Crystal record: Rb4YCoO5 (Cmcm)

The starting structure is that of Na4AuCoO5 (Cmcm), with Au replaced by Y, and Na replaced by Rb.

VASP relaxed the atoms and the lattice in PBE+U, with PBE PAW potentials (O, Co, Rb_sv, Y_sv), a 520 eV cutoff, Gaussian smearing of 0.05 eV, U = 3.32 eV on Co d and 4×4×2 k-points along the computed cell's own vectors. r2SCAN was run once at that geometry, with no U, from the same starting spins. The spins are collinear and spin–orbit coupling is left out, so no moment has an orbital part. An atom's moment is the part within a sphere round it, so the atoms' moments needn't add up to the cell's. In a test, such moments on V to Ni lay typically 0.2 to 0.4 μB from measured ordered moments. In a test, a search of spin orders like the one below ended with antiparallel spins for three in four known antiferromagnets, and with parallel ones for seven in eight ferromagnets.

Computing times, on virtual CPUs of a shared Intel Xeon server
Method | k-points | Work | Runs | Total CPU time
PBE+U (VASP) | 4×4×2 | 1 cell of 22 atoms, relaxed | 10 | 5.4 h
r2SCAN (VASP) | 4×4×2 | 1 cell of 22 atoms, fixed geometry | 1 | 77 min
A total includes any relaxation, mostly from another method's geometry, and further runs for band edges, spin states, other properties or references, whose cells and meshes can differ.

A machine-learned potential finds that the relaxed structure, once disturbed, distorts and gains about 144 meV per atom or more. The PBE+U formation energy is against the pure elements, each relaxed by the same method but with no U on Co. It includes the fitted corrections of Wang et al. (2021) that the Materials Project uses: −0.687 eV for each O and −1.638 eV for each Co. In a test on known compounds, such values lay typically 0.05 eV per atom from measured enthalpies, and over 0.18 in one case of ten. It doesn't show whether the crystal is stable against other compounds.

The crystal is orthorhombic (Cmcm). Its 22-atom cell in POSCAR format:
Rb4YCoO5
1.0
5.6342 -3.5448 0
5.6342 3.5448 0
0 0 11.1888
O Co Rb Y
10 2 8 2
Direct
0.7339 0.0154 0.618
0.9846 0.2661 0.882
0.0154 0.7339 0.382
0.0154 0.7339 0.118
0.4886 0.5114 0.25
0.5114 0.4886 0.75
0.2661 0.9846 0.382
0.9846 0.2661 0.618
0.2661 0.9846 0.118
0.7339 0.0154 0.882
0.2361 0.7639 0.25
0.7639 0.2361 0.75
0.9909 0.3949 0.25
0.6051 0.0091 0.25
0.6612 0.6612 0
0.6612 0.6612 0.5
0.3388 0.3388 0
0.0091 0.6051 0.75
0.3388 0.3388 0.5
0.3949 0.9909 0.75
0 0 0
0 0 0.5

Spin moments in μB, in the same order of atoms:
PBE+U: −0.10 −0.10 0.10 0.10 0.36 −0.36 0.10 −0.10 0.10 −0.10 2.97 −2.97 0.00 0.00 0.00 0.00 0.00 0.00 0.00 0.00 0.00 0.00
r2SCAN: −0.11 −0.11 0.11 0.11 0.41 −0.41 0.11 −0.11 0.11 −0.11 2.92 −2.92 0.00 0.00 0.00 0.00 0.00 0.00 0.00 0.00 0.00 0.00

Net spin moment of the 22-atom cell: PBE+U gives 0.00 μB, r2SCAN gives 0.00 μB
Formation energy: PBE+U gives −1.788 eV/atom
Volume: PBE+U gives 20.31 Å³ per atom

In PBE+U the state given has antiparallel spins that cancel, and a gap at the computed k-points. Its spins started with sizes of 4 μB on Co. The crystal was first relaxed from a start with parallel spins, and one other pattern of signs was then tried at that geometry. That lay 4 meV per atom of Co below the first state, so it was relaxed in its turn and is the one given. The first had parallel spins, with a net moment of 8.00 μB for this cell. So small a difference leaves the true order open. The relaxation kept the symmetry of the atoms and their starting spins. Any distortions of under 0.02 Å were then averaged out.